Computed properties of LaCuSi3 (I4mm)

LaCuSi3 was built from LaRuSi3 (I4mm) by replacing Ru by Cu.

Our DFT code relaxed the cell in r2SCAN, with our DFT code's soft PAW datasets, plane waves to 500 eV, Gaussian smearing of 0.1 eV. That geometry also served for RPA@r2SCAN (VASP). A copy was also relaxed with the hybrid HSE06 (our DFT code) and PBEsol (our DFT code).

Computing times, on virtual CPUs of a shared Intel Xeon server
Method | k-points | One run
r2SCAN (our DFT code) | 10×10×10 | 2.7 min on 1 CPU
r2SCAN (GPAW) | 10×10×10 | not given
PBEsol (our DFT code) | 10×10×10 | 75 s on 1 CPU
r2SCAN+rVV10 (VASP) | 10×10×10 | not given
HSE06 (our DFT code) | 8×8×8 | 3.7 min on 4 CPUs
HSE12s (our DFT code) | 8×8×8 | 3.3 min on 4 CPUs
RPA@r2SCAN (VASP) | n/a | not given
One run is the wall time to compute the 5-atom cell from scratch, at fixed geometry with those k-points, plus any analysis of its bands, orbitals and charges, which differs between methods. The RPA's time for a cell covers about twenty starts of its program, on the primitive cell and several k-meshes, which count as one run.

The RPA's numerical error is about 5 meV per atom in a crystal with a clear gap and 15 in one without, or at times three times that, so it doesn't resolve smaller differences. HSE06 tends to make a metal's bands too wide and its moments too large, so a GGA is often nearer to measurement. The density of states is a broadened average over interpolated bands, and can be 20% or more from the value at the Fermi level itself.

The crystal is tetragonal (I4mm). Its primitive cell in extended XYZ format, in Å:
5
Lattice="-4.3663 0 0 0 4.3663 0 2.1832 -2.1832 -4.6618" pbc="T T T"
Si 0 0 -3.678
Si -2.183 0 -2.491
Si 0 2.183 -2.491
Cu -2.183 2.183 -1.43
La 0 0 -0.143

Property | Method and value
Formation energy (eV/atom) | r2SCAN gives −0.420, HSE06 gives −0.411, PBEsol gives −0.498, RPA@r2SCAN gives −0.332
Volume per atom (Å³) | r2SCAN gives 17.78, HSE06 gives 17.79, PBEsol gives 17.28
Bulk modulus (GPa) | HSE06 gives 97, PBEsol gives 103
Density of states at E_F (states/eV per atom) | r2SCAN gives 0.38, HSE06 gives 0.32, PBEsol gives 0.41
Highest phonon at Γ (cm⁻¹) | r2SCAN gives 352, PBEsol gives 355

It has no band gap in r2SCAN. It has none in HSE06 or HSE12s either. VdW-DF2 in the program VASP disagrees on the volume per atom, giving 19.64 Å³.

At 0 K, r2SCAN finds no imaginary vibration at the zone centre.